Crystal record: GdInO3 (P3m1)

GdInO3 was derived from Gd2O3 (P-3m1) by making a 1 + 1 superlattice of Gd and In (0001) planes.

VASP relaxed the cell in PBEsol, with PBE PAW potentials (O, In_d, Gd), a 520 eV cutoff, Gaussian smearing of 0.02 eV. That geometry also served for the hybrid HSE06 (VASP). A copy was also relaxed with the machine-learned potential SevenNet-l3i5.

Computing times, on virtual CPUs of a shared Intel Xeon server
Method | k-points | One run
PBEsol (VASP) | 7×7×4 | 67 s on 2 CPUs
r2SCAN (VASP) | 7×7×4 | 74 s on 6 CPUs
TASK (VASP) | 7×7×4 | 25 min on 1 CPU
HSE06 (VASP) | 4×4×2 | 5.4 min on 6 CPUs
DSH (VASP) | 4×4×2 | 6.9 min on 6 CPUs
SevenNet-l3i5 | n/a | under 1 s on 1 CPU
One run is the wall time to compute the 5-atom cell from scratch, at fixed geometry with those k-points, plus any analysis of its bands, orbitals and charges, which differs between methods. One run of DSH (VASP) leaves out the run for its permittivity.

A machine-learned potential finds that this structure, once disturbed, distorts and gains at least 110 meV per atom. PBEsol: Without U the 4f levels lie too near the Fermi level. HSE06: An open 4f shell can settle in one of several states. The spins were started parallel, and another order may lie lower.

The crystal is trigonal (P3m1). Its primitive cell in POSCAR format:
GdInO3
1.0
3.5921 0 0
-1.796 3.1108 0
0 0 5.8679
O In Gd
3 1 1
Direct
0 0 0.9991
0.6667 0.3333 0.6399
0.3333 0.6667 0.3366
0.6667 0.3333 0.2542
0.3333 0.6667 0.7702

Gd has 7 O at 2.21 to 2.54 Å; In has 7 O at 2.13 to 2.56 Å.

Property | PBEsol | HSE06 | SevenNet-l3i5
Band gap (eV) | 1.59 | 3.21 | n/a
Formation energy (eV/atom) | −2.512 | n/a | −2.394
Spin moment per atom (μB) | 1.40 | 1.40 | n/a
Volume per atom (Å³) | 13.11 | n/a | 13.77
Harmonic-mean electron mass (m_e) | 0.267 | n/a | n/a

In PBEsol the valence edge is mainly O p; the conduction edge is mainly In s, O s and O p.

At 0 K, SevenNet-l3i5 finds it unstable against strain.